Relaxed structures: V3Ag2

In V3Ag2, a fraction x of the V atoms was replaced by Hf. Every composition used one cell of 10 atoms with 6 of these sites, and the atoms and the lattice relaxed.

V3Ag2 (Fmmm), relaxed in r2SCAN:
{"group": "Fmmm", "cell": {"a": 4.274, "b": 4.279, "c": 16.277}, "sites": [["Ag", "8i", 0, 0, 0.1917], ["V", "4a", 0, 0, 0], ["V", "8i", 0, 0, 0.4183]]}

V3Ag2 (Fmmm), relaxed in PBEsol:
{"group": "Fmmm", "cell": {"a": 4.248, "b": 4.253, "c": 16.031}, "sites": [["Ag", "8i", 0, 0, 0.192], ["V", "4a", 0, 0, 0], ["V", "8i", 0, 0, 0.4171]]}

V3Ag2 (Fmmm), relaxed in HSE06:
{"group": "Fmmm", "cell": {"a": 4.23, "b": 4.232, "c": 16.776}, "sites": [["Ag", "8i", 0, 0, 0.1905], ["V", "4a", 0, 0, 0], ["V", "8i", 0, 0, 0.4226]]}

HfV2Ag2 (Cmcm), relaxed in PBEsol:
{"group": "Cmcm", "cell": {"a": 4.325, "b": 17.255, "c": 4.344}, "sites": [["Ag", "4c", 0, 0.0535, 0.75], ["Ag", "4c", 0, 0.4477, 0.75], ["Hf", "4c", 0, 0.1574, 0.25], ["V", "4c", 0, 0.2497, 0.75], ["V", "4c", 0, 0.3304, 0.25]]}

HfV2Ag2 (Cmcm), relaxed in HSE06:
{"group": "Cmcm", "cell": {"a": 4.268, "b": 18.465, "c": 4.303}, "sites": [["Ag", "4c", 0, 0.0544, 0.75], ["Ag", "4c", 0, 0.4476, 0.75], ["Hf", "4c", 0, 0.16, 0.25], ["V", "4c", 0, 0.2492, 0.75], ["V", "4c", 0, 0.3248, 0.25]]}

Hf3V3Ag4 (Amm2), relaxed in PBEsol:
{"group": "Amm2", "cell": {"a": 4.571, "b": 4.575, "c": 16.134}, "sites": [["Ag", "2a", 0, 0, 0.2042], ["Ag", "2a", 0, 0, 0.8023], ["Ag", "2b", 0.5, 0, 0.3027], ["Ag", "2b", 0.5, 0, 0.7021], ["Hf", "2a", 0, 0, 0.5927], ["Hf", "2b", 0.5, 0, 0.0948], ["Hf", "2b", 0.5, 0, 0.9013], ["V", "2a", 0, 0, 0.4131], ["V", "2a", 0, 0, 0.9937], ["V", "2b", 0.5, 0, 0.4931]]}

Hf3V3Ag4 (Amm2), relaxed in HSE06:
{"group": "Amm2", "cell": {"a": 4.602, "b": 4.604, "c": 16.531}, "sites": [["Ag", "2a", 0, 0, 0.2034], ["Ag", "2a", 0, 0, 0.8028], ["Ag", "2b", 0.5, 0, 0.3029], ["Ag", "2b", 0.5, 0, 0.7014], ["Hf", "2a", 0, 0, 0.5922], ["Hf", "2b", 0.5, 0, 0.0921], ["Hf", "2b", 0.5, 0, 0.9018], ["V", "2a", 0, 0, 0.4182], ["V", "2a", 0, 0, 0.9927], ["V", "2b", 0.5, 0, 0.4925]]}

Hf5VAg4 (Cmmm), spin-polarized, unstable to distortion according to a learned potential, relaxed in PBEsol:
{"group": "Cmmm", "cell": {"a": 4.734, "b": 16.535, "c": 4.73}, "sites": [["Ag", "4i", 0, 0.2044, 0], ["Ag", "4j", 0, 0.296, 0.5], ["Hf", "2a", 0, 0, 0], ["Hf", "4i", 0, 0.3956, 0], ["Hf", "4j", 0, 0.105, 0.5], ["V", "2c", 0, 0.5, 0.5]]}

Hf5VAg4 (Cmmm), spin-polarized, unstable to distortion according to a learned potential, relaxed in HSE06:
{"group": "Cmmm", "cell": {"a": 4.924, "b": 16.199, "c": 4.923}, "sites": [["Ag", "4i", 0, 0.2045, 0], ["Ag", "4j", 0, 0.2965, 0.5], ["Hf", "2a", 0, 0, 0], ["Hf", "4i", 0, 0.393, 0], ["Hf", "4j", 0, 0.1073, 0.5], ["V", "2c", 0, 0.5, 0.5]]}

Hf3Ag2 (I4/mmm), relaxed in r2SCAN:
{"group": "I4/mmm", "cell": {"a": 3.375, "c": 17.482}, "sites": [["Ag", "4e", 0, 0, 0.2059], ["Hf", "2a", 0, 0, 0], ["Hf", "4e", 0, 0, 0.3884]]}

Hf3Ag2 (I4/mmm), relaxed in PBEsol:
{"group": "I4/mmm", "cell": {"a": 3.345, "c": 17.273}, "sites": [["Ag", "4e", 0, 0, 0.2059], ["Hf", "2a", 0, 0, 0], ["Hf", "4e", 0, 0, 0.3888]]}

Hf3Ag2 (started in I4/mmm), relaxed in HSE06:
{"group": "Fmmm", "cell": {"a": 4.792, "b": 4.794, "c": 17.657}, "sites": [["Ag", "8i", 0, 0, 0.2061], ["Hf", "4a", 0, 0, 0], ["Hf", "8i", 0, 0, 0.3879]]}
